Relaxed structures: Ca2TiSnO6

In Ca2TiSnO6, every Ti atom was replaced by Zr or Nb. Each began in the structure of Ca2TiSnO6, and the atoms and the lattice relaxed within its symmetry.

Ca2NbSnO6 (Pmm2), held on the lattice of Ca2TiSnO6, relaxed in PBEsol (VASP):
{"group": "Pmm2", "cell": {"a": 3.919, "b": 7.8, "c": 4.102}, "sites": [["Ca", "2h", 0.5, 0.2537, 0.6574], ["Nb", "1b", 0, 0.5, 0.1002], ["O", "1a", 0, 0, 0.5572], ["O", "1b", 0, 0.5, 0.5763], ["O", "1c", 0.5, 0, 0.0029], ["O", "1d", 0.5, 0.5, 0.0886], ["O", "2g", 0, 0.255, 0.0025], ["Sn", "1a", 0, 0, 0.0749]]}
